Relaxed structures: ZrTi3Pd4In2Sb2

In ZrTi3Pd4In2Sb2, a fraction x of the Zr atoms was replaced by Hf. Every composition used one cell of 24 atoms with 2 of these sites, and the atoms and the lattice relaxed.

HfZrTi6Pd8In4Sb4 (C2), relaxed in PBEsol:
{"group": "C2", "cell": {"a": 8.729, "b": 12.385, "c": 8.721, "beta": 90.04}, "sites": [["Hf", "2a", 0, 0.7465, 0], ["In", "2a", 0, 0.5004, 0], ["In", "2b", 0, 0.9995, 0.5], ["In", "4c", 0.2498, 0.75, 0.7501], ["Pd", "4c", 0.0034, 0.3766, 0.7511], ["Pd", "4c", 0.0035, 0.8762, 0.2496], ["Pd", "4c", 0.2428, 0.6232, 0.4967], ["Pd", "4c", 0.2438, 0.1238, 0.9968], ["Sb", "2a", 0, 0.9998, 0], ["Sb", "2b", 0, 0.4992, 0.5], ["Sb", "4c", 0.2499, 0.7498, 0.2499], ["Ti", "2a", 0, 0.2546, 0], ["Ti", "2b", 0, 0.7542, 0.5], ["Ti", "4c", 0.25, 0.4952, 0.25], ["Ti", "4c", 0.25, 0.0049, 0.2499], ["Zr", "2b", 0, 0.2465, 0.5]]}

HfZrTi6Pd8In4Sb4 (C2), relaxed in r2SCAN:
{"group": "C2", "cell": {"a": 8.788, "b": 12.476, "c": 8.78, "beta": 90.07}, "sites": [["Hf", "2a", 0, 0.7465, 0], ["In", "2a", 0, 0.5005, 0], ["In", "2b", 0, 0.9993, 0.5], ["In", "4c", 0.2497, 0.75, 0.7502], ["Pd", "4c", 0.0031, 0.8762, 0.2499], ["Pd", "4c", 0.0032, 0.3767, 0.7515], ["Pd", "4c", 0.2429, 0.6231, 0.497], ["Pd", "4c", 0.244, 0.1238, 0.9971], ["Sb", "2a", 0, 0.9997, 0], ["Sb", "2b", 0, 0.4992, 0.5], ["Sb", "4c", 0.2497, 0.7497, 0.2497], ["Ti", "2a", 0, 0.255, 0], ["Ti", "2b", 0, 0.7546, 0.5], ["Ti", "4c", 0.2499, 0.4948, 0.25], ["Ti", "4c", 0.25, 0.0052, 0.2499], ["Zr", "2b", 0, 0.2464, 0.5]]}

HfTi3Pd4In2Sb2 (C2), relaxed in HSE06:
{"group": "C2", "cell": {"a": 8.745, "b": 12.436, "c": 6.181, "beta": 134.91}, "sites": [["Hf", "2b", 0, 0.4962, 0.5], ["In", "2a", 0, 0, 0], ["In", "2b", 0, 0.2501, 0.5], ["Pd", "4c", 0.2463, 0.6264, 0.4923], ["Pd", "4c", 0.2464, 0.8735, 0.9855], ["Sb", "2a", 0, 0.4997, 0], ["Sb", "2b", 0, 0.7493, 0.5], ["Ti", "2a", 0, 0.2447, 0], ["Ti", "2a", 0, 0.7553, 0], ["Ti", "2b", 0, 0.0049, 0.5]]}

HfTi3Pd4In2Sb2 (C2), relaxed in PBEsol:
{"group": "C2", "cell": {"a": 8.715, "b": 12.377, "c": 6.166, "beta": 134.96}, "sites": [["Hf", "2b", 0, 0.4964, 0.5], ["In", "2a", 0, 0, 0], ["In", "2b", 0, 0.2498, 0.5], ["Pd", "4c", 0.2463, 0.6262, 0.4931], ["Pd", "4c", 0.2472, 0.8737, 0.9877], ["Sb", "2a", 0, 0.4999, 0], ["Sb", "2b", 0, 0.7497, 0.5], ["Ti", "2a", 0, 0.2451, 0], ["Ti", "2a", 0, 0.7548, 0], ["Ti", "2b", 0, 0.0045, 0.5]]}

HfTi3Pd4In2Sb2 (C2), relaxed in r2SCAN:
{"group": "C2", "cell": {"a": 8.773, "b": 12.467, "c": 6.205, "beta": 134.95}, "sites": [["Hf", "2b", 0, 0.4963, 0.5], ["In", "2a", 0, 0, 0], ["In", "2b", 0, 0.2498, 0.5], ["Pd", "4c", 0.2469, 0.6262, 0.4937], ["Pd", "4c", 0.2471, 0.8737, 0.9882], ["Sb", "2a", 0, 0.4998, 0], ["Sb", "2b", 0, 0.7496, 0.5], ["Ti", "2a", 0, 0.2447, 0], ["Ti", "2a", 0, 0.7551, 0], ["Ti", "2b", 0, 0.0049, 0.5]]}
